Relaxed structures: NbMo

Biaxial strain was applied to NbMo in the (001) plane. Positive strain is tensile. Indices refer to the conventional cell of the ordered crystal (Cmm2). On the cubic axes of the simpler crystal in which Nb and Mo aren't told apart, (001) is of the type {110}. The atoms and the rest of the lattice relaxed, so that the only stress is the imposed one.

NbMo (Cmm2), -0.5% biaxial strain in the (001) plane, relaxed in r2SCAN (VASP):
{"group": "Cmm2", "cell": {"a": 3.198, "b": 4.56, "c": 13.678}, "sites": [["Mo", "2a", 0, 0, 0.0061], ["Mo", "2b", 0, 0.5, 0.164], ["Mo", "2b", 0, 0.5, 0.497], ["Nb", "2a", 0, 0, 0.3306], ["Nb", "2a", 0, 0, 0.6626], ["Nb", "2b", 0, 0.5, 0.8397]]}

NbMo (Cmm2), -0.5% biaxial strain in the (001) plane, relaxed in PBEsol (VASP):
{"group": "Cmm2", "cell": {"a": 3.171, "b": 4.515, "c": 13.59}, "sites": [["Mo", "2a", 0, 0, 0.9942], ["Mo", "2b", 0, 0.5, 0.5029], ["Mo", "2b", 0, 0.5, 0.8358], ["Nb", "2a", 0, 0, 0.3371], ["Nb", "2a", 0, 0, 0.6694], ["Nb", "2b", 0, 0.5, 0.1606]]}

NbMo (Cmm2), -1% biaxial strain in the (001) plane, relaxed in r2SCAN (VASP):
{"group": "Cmm2", "cell": {"a": 3.182, "b": 4.537, "c": 13.752}, "sites": [["Mo", "2a", 0, 0, 0.9938], ["Mo", "2b", 0, 0.5, 0.5031], ["Mo", "2b", 0, 0.5, 0.836], ["Nb", "2a", 0, 0, 0.3374], ["Nb", "2a", 0, 0, 0.6695], ["Nb", "2b", 0, 0.5, 0.1602]]}

NbMo (Cmm2), -1% biaxial strain in the (001) plane, relaxed in PBEsol (VASP):
{"group": "Cmm2", "cell": {"a": 3.155, "b": 4.493, "c": 13.657}, "sites": [["Mo", "2a", 0, 0, 0.9941], ["Mo", "2b", 0, 0.5, 0.503], ["Mo", "2b", 0, 0.5, 0.8358], ["Nb", "2a", 0, 0, 0.3371], ["Nb", "2a", 0, 0, 0.6695], ["Nb", "2b", 0, 0.5, 0.1605]]}

NbMo (Cmm2), -1.5% biaxial strain in the (001) plane, relaxed in r2SCAN (VASP):
{"group": "Cmm2", "cell": {"a": 3.166, "b": 4.514, "c": 13.829}, "sites": [["Mo", "2a", 0, 0, 0.0064], ["Mo", "2b", 0, 0.5, 0.164], ["Mo", "2b", 0, 0.5, 0.4967], ["Nb", "2a", 0, 0, 0.3304], ["Nb", "2a", 0, 0, 0.6626], ["Nb", "2b", 0, 0.5, 0.8399]]}

NbMo (Cmm2), -1.5% biaxial strain in the (001) plane, relaxed in PBEsol (VASP):
{"group": "Cmm2", "cell": {"a": 3.139, "b": 4.47, "c": 13.726}, "sites": [["Mo", "2a", 0, 0, 0.006], ["Mo", "2b", 0, 0.5, 0.1642], ["Mo", "2b", 0, 0.5, 0.4969], ["Nb", "2a", 0, 0, 0.3305], ["Nb", "2a", 0, 0, 0.663], ["Nb", "2b", 0, 0.5, 0.8396]]}

NbMo (Cmm2), -1.5% biaxial strain in the (001) plane, other dimensions held, relaxed in r2SCAN (VASP):
{"group": "Cmm2", "cell": {"a": 3.166, "b": 4.514, "c": 13.607}, "sites": [["Mo", "2a", 0, 0, 0.0057], ["Mo", "2b", 0, 0.5, 0.1642], ["Mo", "2b", 0, 0.5, 0.4971], ["Nb", "2a", 0, 0, 0.3307], ["Nb", "2a", 0, 0, 0.6629], ["Nb", "2b", 0, 0.5, 0.8393]]}

NbMo (Cmm2), -1.5% biaxial strain in the (001) plane, other dimensions held, relaxed in PBEsol (VASP):
{"group": "Cmm2", "cell": {"a": 3.139, "b": 4.47, "c": 13.522}, "sites": [["Mo", "2a", 0, 0, 0.0055], ["Mo", "2b", 0, 0.5, 0.1643], ["Mo", "2b", 0, 0.5, 0.4972], ["Nb", "2a", 0, 0, 0.3307], ["Nb", "2a", 0, 0, 0.6632], ["Nb", "2b", 0, 0.5, 0.8391]]}
